Relaxed structures from a DFT study of Al on B's site in BP (F-43m)

They can include metastable forms and reference structures, such as a clean host or a free molecule. Learned potentials proposed many of the starting structures, and made any amorphous part.

A periodic cell (BP), relaxed in r2SCAN:
{"group": "Imm2", "cell": {"a": 3.208, "b": 3.208, "c": 4.536}, "sites": [["B", "2a", 0, 0, 0.9991], ["P", "2b", 0, 0.5, 0.7509]]}

A periodic cell (1 Al, 26 B and 27 P atoms), relaxed in r2SCAN:
54
Lattice="-6.8043 0 6.8043 0 6.8043 6.8043 -6.8043 6.8043 0" pbc="T T T"
B -4.512 4.511 -0.001
B -4.538 2.267 2.273
B -6.804 4.512 2.298
B -2.266 4.539 2.273
B -9.097 6.807 2.299
B -4.51 6.804 2.3
B -6.805 9.098 2.298
P -3.402 3.403 3.4
P -5.67 5.671 3.399
P -7.938 7.939 3.4
B -6.811 2.296 4.515
B -9.068 4.541 4.543
B -4.536 4.538 4.543
B -6.803 6.805 4.539
B -9.072 9.073 4.543
B -4.539 9.07 4.544
P -5.671 3.403 5.668
P -7.935 5.674 5.67
P -3.4 5.673 5.669
P -10.207 7.937 5.669
P -5.672 7.936 5.671
P -7.937 10.208 5.669
B -9.095 2.295 6.804
B -6.804 4.537 6.809
B -9.073 6.805 6.81
B -4.535 6.805 6.81
B -11.313 9.103 6.811
B -6.803 9.074 6.81
B -9.099 11.312 6.812
P -7.937 3.403 7.935
P -10.208 5.671 7.934
P -5.672 5.673 7.934
P -7.936 7.937 7.933
P -3.401 7.94 7.935
P -10.206 10.207 7.921
P -5.67 10.209 7.935
P -12.358 8.057 8.054
P -8.052 12.361 8.051
B -4.536 4.54 9.075
B -6.804 6.805 9.076
B -9.069 9.072 9.075
P -7.935 5.673 10.206
P -10.206 7.929 10.203
P -5.672 7.937 10.205
P -12.484 10.207 10.202
P -7.926 10.208 10.203
P -10.205 12.488 10.203
B -9.099 6.813 11.317
B -13.6 11.313 11.319
B -11.313 13.602 11.318
P -8.059 8.062 12.35
P -12.352 12.353 12.35
P -10.205 10.207 12.478
Al -6.803 6.806 13.602

A periodic cell (1 Al, 63 B and 64 P atoms), relaxed in r2SCAN:
128
Lattice="-9.0723 0 9.0723 0 9.0723 9.0723 -9.0723 9.0723 0" pbc="T T T"
B -4.536 4.536 0
B -4.538 2.269 2.268
B -6.804 4.535 2.268
B -4.534 6.804 2.268
P -3.401 3.401 3.402
P -5.67 5.67 3.402
P -7.938 7.938 3.407
P -10.206 10.206 3.407
B -4.536 0.001 4.536
B -6.804 2.269 4.534
B -2.268 2.269 4.538
B -9.072 4.537 4.536
B -4.536 4.536 4.536
B 0 4.537 4.536
B -11.341 6.804 4.538
B -6.804 6.804 4.538
B -2.269 6.804 4.534
B -9.072 9.073 4.539
B -4.536 9.072 4.536
B -6.803 11.342 4.538
P -5.67 3.401 5.67
P -7.939 5.67 5.67
P -3.402 5.67 5.67
P -10.207 7.938 5.671
P -5.67 7.939 5.67
P -12.474 10.205 5.67
P -7.937 10.206 5.671
P -10.205 12.474 5.67
B -4.534 2.269 6.804
B -11.341 4.539 6.803
B -6.804 4.539 6.804
B -2.268 4.534 6.804
B -13.606 6.804 6.803
B -9.072 6.805 6.805
B -4.539 6.804 6.804
B -11.34 9.073 6.805
B -6.805 9.073 6.805
B -9.072 11.34 6.805
B -4.539 11.342 6.803
B -6.803 13.607 6.803
P -7.938 3.407 7.938
P -10.207 5.671 7.938
P -5.67 5.67 7.939
P -12.473 7.938 7.938
P -7.938 7.938 7.938
P -3.407 7.938 7.938
P -14.737 10.206 7.938
P -10.206 10.207 7.938
P -5.671 10.206 7.938
P -12.474 12.474 7.939
P -7.938 12.473 7.938
P -10.206 14.737 7.938
Al -9.072 0.002 9.071
B -6.763 2.309 9.074
B -9.072 4.54 9.072
B -4.536 4.537 9.072
B -11.34 6.805 9.072
B -6.805 6.805 9.072
B -2.308 6.764 9.075
B -13.605 9.073 9.072
B -9.073 9.073 9.072
B -4.539 9.073 9.072
B -11.34 11.34 9.072
B -6.805 11.34 9.072
B -9.072 13.606 9.072
P -10.206 3.407 10.206
P -12.474 5.67 10.205
P -7.938 5.671 10.207
P -14.737 7.938 10.206
P -10.206 7.938 10.206
P -5.671 7.938 10.207
P -12.474 10.206 10.207
P -7.938 10.207 10.206
P -3.407 10.206 10.206
P -14.721 12.495 10.201
P -10.207 12.473 10.207
P -5.67 12.474 10.206
P -12.495 14.721 10.201
P -7.938 14.737 10.206
P -16.874 10.343 10.343
P -10.342 16.875 10.341
B -11.341 4.539 11.34
B -6.803 4.539 11.341
B -9.072 6.805 11.339
B -4.538 6.804 11.341
B -11.34 9.073 11.34
B -6.805 9.072 11.339
B -13.606 11.342 11.341
B -9.073 11.34 11.34
B -11.341 13.607 11.341
B -15.836 9.075 11.381
B -18.142 11.381 11.381
B -9.075 15.837 11.38
B -11.38 18.142 11.38
P -10.205 5.67 12.474
P -12.474 7.939 12.474
P -7.938 7.937 12.473
P -14.721 10.201 12.495
P -10.207 10.206 12.474
P -5.67 10.205 12.474
P -17.015 12.495 12.495
P -12.474 12.474 12.474
P -7.939 12.474 12.474
P -14.743 14.744 12.474
P -10.201 14.721 12.495
P -12.495 17.015 12.495
B -6.804 6.804 13.606
B -9.072 9.073 13.605
B -11.341 11.342 13.606
B -13.609 13.609 13.608
P -10.206 7.938 14.737
P -12.495 10.201 14.721
P -7.938 10.206 14.737
P -14.743 12.474 14.743
P -10.201 12.495 14.721
P -17.016 14.721 14.721
P -12.474 14.743 14.743
P -14.721 17.015 14.721
B -11.381 9.075 15.836
B -9.074 11.382 15.835
B -18.142 15.837 15.836
B -15.836 18.142 15.836
P -10.343 10.343 16.873
P -16.874 16.875 16.874
P -12.495 12.495 17.015
P -14.721 14.721 17.015
B -11.381 11.381 18.142
B -15.836 15.837 18.142

A periodic cell (64 B and 64 P atoms), relaxed in r2SCAN:
128
Lattice="-9.0723 0 9.0723 0 9.0723 9.0723 -9.0723 9.0723 0" pbc="T T T"
B 0 0 0
B -2.268 2.268 0
B -4.536 4.536 0
B -6.804 6.804 0
B -2.268 0 2.268
B -4.536 2.268 2.268
B 0 2.268 2.268
B -6.804 4.537 2.268
B -2.268 4.537 2.268
B -9.072 6.804 2.268
B -4.536 6.805 2.268
B -6.804 9.073 2.268
P -3.402 3.402 3.402
P -5.67 5.67 3.402
P -7.938 7.938 3.402
P -10.206 10.206 3.402
B -4.536 0 4.536
B -6.804 2.268 4.536
B -2.268 2.268 4.536
B -9.072 4.537 4.536
B -4.536 4.536 4.536
B 0 4.537 4.536
B -11.341 6.805 4.536
B -6.804 6.805 4.536
B -2.268 6.805 4.536
B -9.072 9.073 4.536
B -4.536 9.073 4.536
B -6.804 11.341 4.536
P -5.67 3.402 5.67
P -7.938 5.67 5.67
P -3.402 5.67 5.67
P -10.206 7.938 5.67
P -5.67 7.938 5.67
P -12.474 10.206 5.67
P -7.938 10.206 5.67
P -10.206 12.474 5.67
B -6.804 0 6.804
B -9.072 2.268 6.804
B -4.536 2.268 6.804
B -11.341 4.537 6.804
B -6.804 4.536 6.804
B -2.268 4.537 6.804
B -13.609 6.805 6.804
B -9.073 6.805 6.804
B -4.536 6.805 6.804
B 0 6.805 6.804
B -11.341 9.073 6.804
B -6.804 9.073 6.804
B -2.268 9.073 6.804
B -9.072 11.341 6.804
B -4.536 11.341 6.804
B -6.804 13.609 6.804
P -7.938 3.402 7.938
P -10.206 5.67 7.938
P -5.67 5.67 7.938
P -12.474 7.938 7.938
P -7.938 7.938 7.938
P -3.402 7.938 7.938
P -14.743 10.206 7.938
P -10.206 10.206 7.938
P -5.67 10.206 7.938
P -12.474 12.474 7.938
P -7.938 12.474 7.938
P -10.206 14.742 7.938
B -6.804 2.268 9.072
B -9.072 4.537 9.072
B -4.536 4.537 9.073
B -11.341 6.804 9.072
B -6.804 6.805 9.072
B -2.268 6.805 9.072
B -13.609 9.073 9.072
B -9.072 9.073 9.072
B -4.536 9.073 9.072
B -11.34 11.341 9.072
B -6.804 11.341 9.072
B -9.072 13.609 9.072
P -10.206 3.402 10.206
P -12.474 5.67 10.206
P -7.938 5.67 10.206
P -14.743 7.938 10.206
P -10.206 7.938 10.206
P -5.67 7.938 10.206
P -17.01 10.206 10.206
P -12.474 10.206 10.206
P -7.938 10.206 10.206
P -3.402 10.206 10.206
P -14.742 12.474 10.206
P -10.206 12.474 10.206
P -5.67 12.474 10.206
P -12.474 14.742 10.206
P -7.938 14.742 10.206
P -10.206 17.01 10.206
B -6.804 4.537 11.341
B -9.072 6.805 11.341
B -4.536 6.805 11.341
B -11.34 9.073 11.341
B -6.804 9.073 11.341
B -13.608 11.341 11.341
B -9.072 11.341 11.341
B -11.34 13.609 11.341
P -10.206 5.67 12.474
P -12.474 7.938 12.474
P -7.938 7.938 12.474
P -14.742 10.206 12.474
P -10.206 10.206 12.474
P -5.67 10.206 12.475
P -17.01 12.474 12.474
P -12.474 12.474 12.475
P -7.938 12.474 12.475
P -14.742 14.742 12.475
P -10.206 14.742 12.475
P -12.474 17.01 12.475
B -6.804 6.804 13.609
B -9.072 9.073 13.609
B -11.341 11.341 13.609
B -13.609 13.609 13.609
P -10.206 7.938 14.742
P -12.474 10.206 14.742
P -7.938 10.206 14.742
P -14.743 12.474 14.742
P -10.206 12.474 14.742
P -17.011 14.742 14.742
P -12.474 14.742 14.742
P -14.743 17.01 14.742
P -10.206 10.206 17.011
P -12.474 12.474 17.011
P -14.743 14.742 17.011
P -17.01 17.01 17.011

A periodic cell (BP), relaxed in HSE06:
{"group": "Imm2", "cell": {"a": 3.208, "b": 3.208, "c": 4.536}, "sites": [["B", "2a", 0, 0, 0.9991], ["P", "2b", 0, 0.5, 0.7509]]}

A periodic cell (1 Al, 26 B and 27 P atoms), relaxed in HSE06:
54
Lattice="-6.8043 0 6.8043 0 6.8043 6.8043 -6.8043 6.8043 0" pbc="T T T"
B -2.293 2.297 0.004
B -4.51 4.51 0.004
B -4.537 2.268 2.272
B -0.003 2.297 2.301
B -6.8 4.51 2.301
B -2.266 4.539 2.272
B -9.098 6.809 2.302
B -4.509 6.802 2.302
P -3.401 3.403 3.399
P -5.671 5.673 3.402
P -7.936 7.938 3.402
B -6.808 2.298 4.514
B -9.07 4.539 4.542
B -4.536 4.538 4.542
B -11.312 6.801 4.513
B -6.804 6.805 4.543
B -9.071 9.073 4.542
B -4.537 9.072 4.542
B -6.8 11.313 4.514
P -5.671 3.406 5.669
P -7.938 5.672 5.668
P -3.402 5.673 5.668
P -10.205 7.938 5.668
P -5.67 7.939 5.668
P -7.936 10.205 5.669
B -6.804 4.54 6.809
B -9.07 6.805 6.809
B -4.537 6.805 6.809
B -11.312 9.103 6.81
B -6.804 9.071 6.809
B -9.1 11.312 6.81
P -7.936 3.406 7.933
P -10.205 5.673 7.934
P -5.67 5.672 7.935
P -7.938 7.939 7.935
P -3.402 7.938 7.934
P -10.206 10.207 7.92
P -5.671 10.205 7.933
P -12.35 8.065 8.063
P -8.061 12.35 8.063
B -4.536 4.538 9.075
B -6.804 6.805 9.074
B -9.071 9.072 9.075
P -7.936 5.673 10.202
P -10.205 7.928 10.203
P -5.671 7.938 10.202
P -12.484 10.208 10.203
P -7.927 10.207 10.203
P -10.206 12.487 10.203
B -9.1 6.81 11.317
P -8.069 8.073 12.341
P -12.342 12.342 12.341
P -10.206 10.207 12.478
Al -6.804 6.805 13.605

A periodic cell (BP), relaxed in DD-RSH-CAM:
{"group": "Imm2", "cell": {"a": 3.208, "b": 3.208, "c": 4.536}, "sites": [["B", "2a", 0, 0, 0.9991], ["P", "2b", 0, 0.5, 0.7509]]}

A periodic cell (1 Al, 26 B and 27 P atoms), relaxed in DD-RSH-CAM:
54
Lattice="-6.8043 0 6.8043 0 6.8043 6.8043 -6.8043 6.8043 0" pbc="T T T"
B -2.293 2.297 0.004
B -4.51 4.51 0.004
B -4.537 2.268 2.272
B -0.004 2.297 2.301
B -6.799 4.51 2.301
B -2.266 4.539 2.272
B -9.098 6.809 2.302
B -4.509 6.802 2.302
P -3.401 3.403 3.398
P -5.671 5.673 3.402
P -7.936 7.938 3.402
B -6.808 2.298 4.514
B -9.07 4.539 4.542
B -4.536 4.538 4.543
B -11.312 6.8 4.513
B -6.804 6.805 4.544
B -9.071 9.073 4.542
B -4.537 9.072 4.542
B -6.8 11.313 4.514
P -5.672 3.405 5.668
P -7.938 5.672 5.667
P -3.402 5.673 5.668
P -10.205 7.938 5.668
P -5.67 7.939 5.667
P -7.936 10.205 5.668
B -6.804 4.54 6.81
B -9.07 6.805 6.81
B -4.537 6.805 6.809
B -11.312 9.103 6.81
B -6.804 9.071 6.81
B -9.099 11.312 6.81
P -7.936 3.406 7.933
P -10.205 5.673 7.933
P -5.67 5.672 7.935
P -7.938 7.939 7.934
P -3.402 7.938 7.933
P -10.206 10.207 7.919
P -5.671 10.205 7.933
P -12.351 8.064 8.063
P -8.061 12.351 8.063
B -4.536 4.539 9.076
B -6.804 6.805 9.074
B -9.071 9.072 9.075
P -7.936 5.673 10.202
P -10.205 7.928 10.203
P -5.671 7.937 10.201
P -12.484 10.208 10.203
P -7.927 10.207 10.203
P -10.206 12.487 10.203
B -9.1 6.81 11.317
P -8.07 8.073 12.341
P -12.342 12.342 12.341
P -10.206 10.207 12.478
Al -6.804 6.805 13.604
